Crystal record: NaPO2 (R-3m)

This crystal was derived from NaSbO2 (R-3m; itself made from CaO by substitution) by replacing Sb by P.

How was it computed?
We optimised the atoms and lattice with plane-wave PBE in Quantum ESPRESSO, keeping the symmetry. We then ran the hybrid HSE06@PBE (GPAW) and LAK (VASP) on the result. For comparison we relaxed it with the machine-learned potential MACE-MPA-0.

Computing times, on virtual CPUs of a shared server
Method | k-points | One run
PBE (Quantum ESPRESSO) | 9×9×9 | 1.9 min on 1 CPU
LAK (VASP) | 9×9×9 | not given
HSE06@PBE (GPAW) | 5×5×5 | not given
MACE-MPA-0 | n/a | under 1 s on 1 CPU
One run is the wall time to compute the 4-atom cell from scratch, at fixed geometry with those k-points, plus any analysis of its bands, orbitals and charges, which differs between methods.

A machine-learned potential finds that this structure, once disturbed, distorts and gains at least 752 meV per atom. The HSE06@PBE k-mesh misses a band edge, which was reached by a step of 0.20 eV along the PBE bands. The formation energy's elemental references include orthorhombic P.

Where are the atoms?
The crystal is trigonal (R-3m). Its primitive cell in JSON:
{"lattice_angstrom": [[1.5633, 2.7077, 0.0], [-1.5633, 2.7077, 0.0], [0.0, -1.8051, 5.4497]], "species": ["O", "O", "Na", "P"], "fractional": [[0.7639, 0.7639, 0.2917], [0.2361, 0.2361, 0.7083], [0.0, 0.0, 0.0], [0.5, 0.5, 0.5]]}

Na has 6 O at 2.41 Å; P has 6 O at 2.13 Å.

What does the calculation predict?
Band gap (eV): PBE gives 0.22, HSE06@PBE gives 1.22, LAK gives 0.36
Formation energy (eV/atom): PBE gives −0.924, MACE-MPA-0 gives −1.055
Volume per atom (Å³): PBE gives 11.53, MACE-MPA-0 gives 11.33
Bulk modulus (GPa): MACE-MPA-0 gives 52

What is known of its stability?
At 0 K, MACE-MPA-0 finds it unstable, with imaginary vibration at the zone centre (down to 450i cm⁻¹).